Computed properties of LiMnSb2 (P4/nmm)

LiMnSb2 was built from MgMnSb2 (Cmme; itself made from CaMnBi2 by substitution) by replacing Mg by Li.

We optimised the atoms and lattice with plane-wave PBEsol in VASP, keeping the symmetry. For comparison we relaxed it with the machine-learned potential PET-OMat-S.

Computing times, on virtual CPUs of a shared server
Method | k-points | One run
PBEsol (VASP) | 10×10×4 | 5.7 min on 2 CPUs
PET-OMat-S | n/a | under 1 s on 1 CPU
One run is the wall time to compute the 8-atom cell from scratch, at fixed geometry with those k-points, plus any analysis of its bands, orbitals and charges, which differs between methods.

A machine-learned potential finds that this structure, once disturbed, distorts and gains at least 62 meV per atom. The density of states is a broadened average over interpolated bands, and can be 20% or more from the value at the Fermi level itself. In a related crystal, the density of states at E_F still moved on a denser k-mesh. The formation energy's elemental references include antiferromagnetic fcc Mn. Bulk LiMnSb2 was computed with one antiparallel order, which can lower its symmetry. At its relaxed geometry under PBEsol, the parallel order ends about 55 meV per magnetic atom higher, and no other order was tried.

The crystal is tetragonal (P4/nmm). Its primitive cell in extended XYZ format, in Å:
8
Lattice="2.9467 -2.9467 0 2.9467 2.9467 0 0 0 9.7282" pbc="T T T"
Li 2.947 1.473 2.581
Li 2.947 -1.473 7.148
Mn 1.473 0 4.864
Mn 4.42 0 4.864
Sb 1.473 0 0
Sb 4.42 0 0
Sb 2.947 1.473 6.488
Sb 2.947 -1.473 3.241

Method | Formation energy (eV/atom) | Volume per atom (Å³) | Density of states at E_F (states/eV per atom)
PBEsol | −0.075 | 21.12 | 0.61
PET-OMat-S | −0.061 | 21.30 | n/a

It has no band gap in PBEsol, and the states at the Fermi level are mainly Mn d and Sb p.

At 0 K, PET-OMat-S finds it unstable, with imaginary vibration at the zone centre (down to 67i cm⁻¹).